Relaxed structures: Pt3Se4Te2

The Se and Te atoms of Pt3Se4Te2 were arranged in different patterns on the sites that they share. All patterns used one cell of 9 atoms with 6 of these sites, and the atoms and the lattice relaxed.

Pt3Se4Te2 (P-3m1), P-3m1 order with 67% unlike pairs, relaxed in PBE+D3(BJ) (VASP):
{"group": "P-3m1", "cell": {"a": 3.876, "c": 14.624}, "sites": [["Pt", "1a", 0, 0, 0], ["Pt", "2c", 0, 0, 0.339], ["Se", "2d", "1/3", "2/3", 0.5741], ["Se", "2d", "1/3", "2/3", 0.9156], ["Te", "2d", "1/3", "2/3", 0.2433]]}

Pt3Se4Te2 (P-3m1), P-3m1 order with 33% unlike pairs, relaxed in PBE+D3(BJ) (VASP):
{"group": "P-3m1", "cell": {"a": 3.873, "c": 14.604}, "sites": [["Pt", "1b", 0, 0, 0.5], ["Pt", "2c", 0, 0, 0.1593], ["Se", "2d", "1/3", "2/3", 0.0746], ["Se", "2d", "1/3", "2/3", 0.7569], ["Te", "2d", "1/3", "2/3", 0.4008]]}
